Trigonal Fe2Co3Ni3 from first principles

The starting structure is that of Ni3Fe (Fm-3m), with half of the Ni replaced by Co in one ordered arrangement.

Method
VASP relaxed the cell in PBEsol, with PBE PAW potentials (Fe, Co, Ni), a 500 eV cutoff, Gaussian smearing of 0.1 eV. A copy was also relaxed with the machine-learned potential SevenNet-0.

Computing times, on virtual CPUs of a shared server
Method | k-points | One run
PBEsol (VASP) | 11×11×11 | 2.5 min on 8 CPUs
SevenNet-0 | n/a | under 1 s on 1 CPU
One run is the wall time to compute the 8-atom cell from scratch, at fixed geometry with those k-points, plus any analysis of its bands, orbitals and charges, which differs between methods.

A machine-learned potential finds that this structure, once disturbed, distorts and gains at least 80 meV per atom. The density of states is a broadened average over interpolated bands, and can be 20% or more from the value at the Fermi level itself. The spins were started parallel, and another order may lie lower.

Structure
Trigonal, R-3m (No. 166, hexagonal axes), with a = 3.946 Å, c = 19.100 Å
Fe 6c (0, 0, 0.2536)
Co 6c (0, 0, 0.3778), 3b (0, 0, 1/2)
Ni 3a (0, 0, 0), 6c (0, 0, 0.1278)

Properties
Property | Method and value
Formation energy (eV/atom) | PBEsol gives 0.082, SevenNet-0 gives −0.010
Spin moment per atom (μB) | PBEsol gives 1.51
Volume per atom (Å³) | PBEsol gives 10.73, SevenNet-0 gives 10.88
Bulk modulus (GPa) | SevenNet-0 gives 112
Density of states at E_F (states/eV per atom) | PBEsol gives 1.42

It has no band gap in PBEsol, and the states at the Fermi level are mainly Ni d and Co d. The force field EAM disagrees on the bulk modulus, giving 152 GPa.

Stability
At 0 K, SevenNet-0 finds it unstable, with imaginary vibration in a supercell of 64 atoms (down to 45i cm⁻¹). In PBEsol it is unstable against its elements.